Relaxed structures: Nb3Au

In Nb3Au, one Nb atom in 24 was replaced by V or Zr. All runs used one cell of 32 atoms, in which the atoms and the lattice relaxed.

Nb3Au (Pm-3n), relaxed in HSE12:
{"group": "Pm-3n", "cell": {"a": 5.2}, "sites": [["Au", "2a", 0, 0, 0], ["Nb", "6d", 0, 0.25, 0.5]]}

V substituting for Nb in Nb3Au (Pm-3n), 1 in 24, spin-polarized, relaxed in r2SCAN:
{"group": "I-4m2", "cell": {"a": 10.419, "c": 10.405}, "sites": [["Au", "8i", 0, 0.25, 0.3743], ["Au", "8i", 0, 0.2517, 0.8717], ["Nb", "2a", 0, 0, 0], ["Nb", "2b", 0, 0, 0.5], ["Nb", "2c", 0, 0.5, 0.25], ["Nb", "4e", 0, 0, 0.2506], ["Nb", "4f", 0, 0.5, 0.504], ["Nb", "16j", 0.1248, 0.2501, 0.1241], ["Nb", "16j", 0.1251, 0.2512, 0.6246], ["V", "2d", 0, 0.5, 0.75]]}

V substituting for Nb in Nb3Au (Pm-3n), 1 in 24, spin-polarized, relaxed in PBEsol:
{"group": "I-4m2", "cell": {"a": 10.331, "c": 10.312}, "sites": [["Au", "8i", 0, 0.2506, 0.3755], ["Au", "8i", 0, 0.2521, 0.8724], ["Nb", "2a", 0, 0, 0], ["Nb", "2b", 0, 0, 0.5], ["Nb", "2c", 0, 0.5, 0.25], ["Nb", "4e", 0, 0, 0.251], ["Nb", "4f", 0, 0.5, 0.5076], ["Nb", "16j", 0.1246, 0.2497, 0.1249], ["Nb", "16j", 0.1251, 0.2509, 0.6253], ["V", "2d", 0, 0.5, 0.75]]}

Zr substituting for Nb in Nb3Au (Pm-3n), 1 in 24, relaxed in r2SCAN:
{"group": "I-4m2", "cell": {"a": 10.452, "c": 10.473}, "sites": [["Au", "8i", 0, 0.2511, 0.3722], ["Au", "8i", 0, 0.2517, 0.8738], ["Nb", "2a", 0, 0, 0], ["Nb", "2b", 0, 0, 0.5], ["Nb", "2c", 0, 0.5, 0.25], ["Nb", "4e", 0, 0, 0.2472], ["Nb", "4f", 0, 0.5, 0.0082], ["Nb", "16j", 0.1246, 0.2467, 0.6213], ["Nb", "16j", 0.1252, 0.2487, 0.124], ["Zr", "2d", 0, 0.5, 0.75]]}

Zr substituting for Nb in Nb3Au (Pm-3n), 1 in 24, relaxed in PBEsol:
{"group": "I-4m2", "cell": {"a": 10.368, "c": 10.383}, "sites": [["Au", "8i", 0, 0.2506, 0.373], ["Au", "8i", 0, 0.251, 0.8742], ["Nb", "2a", 0, 0, 0], ["Nb", "2b", 0, 0, 0.5], ["Nb", "2c", 0, 0.5, 0.25], ["Nb", "4e", 0, 0, 0.2482], ["Nb", "4f", 0, 0.5, 0.0069], ["Nb", "16j", 0.1249, 0.2472, 0.6222], ["Nb", "16j", 0.125, 0.2492, 0.1242], ["Zr", "2d", 0, 0.5, 0.75]]}

Zr substituting for Nb in Nb3Au (Pm-3n), 1 in 24, relaxed in HSE06:
{"group": "I-4m2", "cell": {"a": 10.416, "c": 10.457}, "sites": [["Au", "8i", 0, 0.2528, 0.3703], ["Au", "8i", 0, 0.253, 0.8743], ["Nb", "2a", 0, 0, 0], ["Nb", "2b", 0, 0, 0.5], ["Nb", "2c", 0, 0.5, 0.25], ["Nb", "4e", 0, 0, 0.2424], ["Nb", "4f", 0, 0.5, 0.011], ["Nb", "16j", 0.1233, 0.2451, 0.6189], ["Nb", "16j", 0.1258, 0.2475, 0.1243], ["Zr", "2d", 0, 0.5, 0.75]]}

Zr substituting for Nb in Nb3Au (Pm-3n), 1 in 24, relaxed in HSE12:
{"group": "I-4m2", "cell": {"a": 10.405, "c": 10.468}, "sites": [["Au", "8i", 0, 0.2526, 0.8743], ["Au", "8i", 0, 0.2528, 0.3691], ["Nb", "2a", 0, 0, 0], ["Nb", "2b", 0, 0, 0.5], ["Nb", "2c", 0, 0.5, 0.25], ["Nb", "4e", 0, 0, 0.2407], ["Nb", "4f", 0, 0.5, 0.0126], ["Nb", "16j", 0.1227, 0.245, 0.6177], ["Nb", "16j", 0.1259, 0.2477, 0.1242], ["Zr", "2d", 0, 0.5, 0.75]]}
